Tetragonal MgAu2SnS4 from first principles

This crystal was derived from MgAg2SnS4 (I-4; itself made from Cu2ZnSnS4 by substitution) by replacing Ag by Au.

How was it computed?
We optimised the atoms and lattice with plane-wave PBEsol in VASP, keeping the symmetry. We then ran r2SCAN (GPAW) on the result. For comparison we relaxed it with the machine-learned potential PET-OMAD-S and PBE (GPAW).

Computing times, on virtual CPUs of a shared server
Method | k-points | One run
PBEsol (VASP) | 6×6×6 | not given
PBE (GPAW) | 6×6×6 | 3.5 min on 2 CPUs
r2SCAN (GPAW) | 6×6×6 | 6 min on 6 CPUs
PET-OMAD-S | n/a | under 1 s on 1 CPU
One run is the wall time to compute the 8-atom cell from scratch, at fixed geometry with those k-points, plus any analysis of its bands, orbitals and charges, which differs between methods.

A machine-learned potential finds that this structure, once disturbed, distorts and gains at least 69 meV per atom. The formation energy's elemental references include the S8 molecule.

Where are the atoms?
The crystal is tetragonal (I-4). Its primitive cell in extended XYZ format, in Å:
8
Lattice="-2.8317 -2.8317 5.7194 2.8317 2.8317 5.7194 -2.8317 2.8317 -5.7194" pbc="T T T"
Mg 0 2.832 2.86
S -1.407 -1.396 7.146
S -1.425 4.228 1.426
S -1.435 1.425 -1.426
S -1.396 1.407 4.293
Au 0 0 0
Au -2.832 0 2.86
Sn 0 0 5.719

Mg has 4 S at 2.46 Å; Sn has 4 S at 2.44 Å; Au has 4 S at 2.47 Å.

What does the calculation predict?
Band gap (eV): PBEsol gives 0.00, r2SCAN gives 0.16, PBE gives 0.00
Formation energy (eV/atom): PBEsol gives −0.406, PET-OMAD-S gives −0.405, PBE gives −0.413
Volume per atom (Å³): PBEsol gives 22.93, PET-OMAD-S gives 22.99, PBE gives 24.16

It has no band gap in PBEsol.

What is known of its stability?
At 0 K, PET-OMAD-S finds it unstable, with imaginary vibration at the zone centre (down to 37i cm⁻¹).